Magnetic moments of BaSr2VO5 (I4/mcm)

The starting structure is that of Ba3CrO5 (I4/mcm), with Cr replaced by V, and the Ba on one of its sites replaced by Sr.

VASP relaxed the atoms and the lattice in PBE+U, with PBE PAW potentials (O, V_pv, Sr_sv, Ba_sv_GW), a 520 eV cutoff, Gaussian smearing of 0.05 eV, U = 3.25 eV on V d and 4×4×4 k-points along the computed cell's own vectors. r2SCAN was run once at that geometry, with no U, from the same starting spins. The spins are collinear and spin–orbit coupling is left out, so no moment has an orbital part. An atom's moment is the part within a sphere round it, so the atoms' moments needn't add up to the cell's. In a test, such moments on V to Ni lay typically 0.2 to 0.4 μB from measured ordered moments. In a test, a search of spin orders like the one below ended with antiparallel spins for three in four known antiferromagnets, and with parallel ones for seven in eight ferromagnets.

Computing times, on virtual CPUs of a shared Intel Xeon server
Method | k-points | Work | Runs | Total CPU time
PBE+U (VASP) | 4×4×4 | 1 cell of 18 atoms, relaxed | 5 | 1.8 h
r2SCAN (VASP) | 4×4×4 | 1 cell of 18 atoms, fixed geometry | 1 | 62 min
A total includes any relaxation, mostly from another method's geometry, and further runs for band edges, spin states, other properties or references, whose cells and meshes can differ.

The PBE+U formation energy is against the pure elements, each relaxed by the same method but with no U on V. It includes the fitted corrections of Wang et al. (2021) that the Materials Project uses: −0.687 eV for each O and −1.700 eV for each V. In a test on known compounds, such values lay typically 0.05 eV per atom from measured enthalpies, and over 0.18 in one case of ten. It doesn't show whether the crystal is stable against other compounds.

The crystal is tetragonal (I4/mcm). Its 18-atom cell in fractional coordinates:
a, b, c = 7.655, 7.655, 7.655 Å; α, β, γ = 124.65°, 124.65°, 82.12°
O 0 0 0
O 0.5 0.5 0
O 0.5107 0.0107 0.2176
O 0.2069 0.7069 0.2176
O 0.4893 0.9893 0.7824
O 0.9893 0.2069 0.5
O 0.7069 0.4893 0.5
O 0.0107 0.7931 0.5
O 0.2931 0.5107 0.5
O 0.7931 0.2931 0.7824
V 0.25 0.75 0.5
V 0.75 0.25 0.5
Sr 0.316 0.184 0.5
Sr 0.684 0.816 0.5
Sr 0.184 0.684 0.8681
Sr 0.816 0.316 0.1319
Ba 0.75 0.75 0
Ba 0.25 0.25 0

Spin moments in μB, in the same order of atoms:
PBE+U: 0.00 0.00 0.01 −0.01 −0.01 0.01 0.01 −0.01 −0.01 0.01 0.95 −0.95 0.00 0.00 0.00 0.00 0.00 0.00
r2SCAN: 0.00 0.00 0.01 −0.01 −0.01 0.01 0.01 −0.01 −0.01 0.01 0.92 −0.92 0.00 0.00 0.00 0.00 0.00 0.00

Net spin moment of the 18-atom cell: PBE+U gives 0.00 μB, r2SCAN gives 0.00 μB
Formation energy: PBE+U gives −2.968 eV/atom
Volume: PBE+U gives 16.22 Å³ per atom

In PBE+U the state given has antiparallel spins that cancel, and a gap at the computed k-points. Its spins started with sizes of 3 μB on V. The crystal was first relaxed from a start with parallel spins, and one other pattern of signs was then tried at that geometry. That lay 1 meV per atom of V below the first state, so it was relaxed in its turn and is the one given. The first had parallel spins, with a net moment of 2.00 μB for this cell. So small a difference leaves the true order open. The relaxation kept the symmetry of the atoms and their starting spins. Any distortions of under 0.02 Å were then averaged out.